Relaxed structures: WSSe

In WSSe, every W atom was replaced by Mo or Sn. Each began in the structure of WSSe, and the atoms and the lattice relaxed within its symmetry.

SnSSe (P63mc), held on the lattice of WSSe, relaxed in PBE+D3(BJ) (GPAW):
{"group": "P6_3mc", "cell": {"a": 3.214, "c": 12.43}, "sites": [["S", "2b", "1/3", "2/3", 0.8999], ["Se", "2b", "1/3", "2/3", 0.5895], ["Sn", "2b", "1/3", "2/3", 0.2606]]}

SnSSe (P63mc), held on the lattice of WSSe, relaxed in rev-vdW-DF2 (CP2K):
{"group": "P6_3mc", "cell": {"a": 3.243, "c": 12.813}, "sites": [["S", "2b", "1/3", "2/3", 0.9142], ["Se", "2b", "1/3", "2/3", 0.5736], ["Sn", "2b", "1/3", "2/3", 0.2622]]}
